Relaxed structures: Mn2NCl

In Mn2NCl, the spins of the Mn atoms were started parallel, alternating in sign from one plane of Mn to the next, or absent. Indices refer to the conventional cell of the ordered crystal (P3m1). The atoms, the lattice and the sizes of the moments relaxed in each state.

Mn2NCl (P3m1), spins ferromagnetic, relaxed in PBEsol (Quantum ESPRESSO):
{"group": "P3m1", "cell": {"a": 3.137, "c": 5.864}, "sites": [["Cl", "1b", "1/3", "2/3", 0.826], ["Mn", "1a", 0, 0, 0.0987], ["Mn", "1b", "1/3", "2/3", 0.4271], ["N", "1a", 0, 0, 0.4088]]}

Mn2NCl (started in P3m1), spins alternating (11-20) planes, relaxed in PBEsol (Quantum ESPRESSO):
{"group": "Pm", "cell": {"a": 5.58, "b": 3.17, "c": 6.1, "beta": 92.08}, "sites": [["Cl", "1a", 0.9977, 0, 0.1677], ["Cl", "1b", 0.4977, 0.5, 0.1678], ["Mn", "1a", 0.0163, 0, 0.5682], ["Mn", "1a", 0.631, 0, 0.9005], ["Mn", "1b", 0.1313, 0.5, 0.9005], ["Mn", "1b", 0.5163, 0.5, 0.5683], ["N", "1a", 0.6882, 0, 0.6029], ["N", "1b", 0.1882, 0.5, 0.6028]]}

Mn2NCl (P3m1), no spin, relaxed in PBEsol (Quantum ESPRESSO):
{"group": "P3m1", "cell": {"a": 3.13, "c": 5.444}, "sites": [["Cl", "1b", "1/3", "2/3", 0.8415], ["Mn", "1a", 0, 0, 0.0781], ["Mn", "1b", "1/3", "2/3", 0.432], ["N", "1a", 0, 0, 0.4091]]}
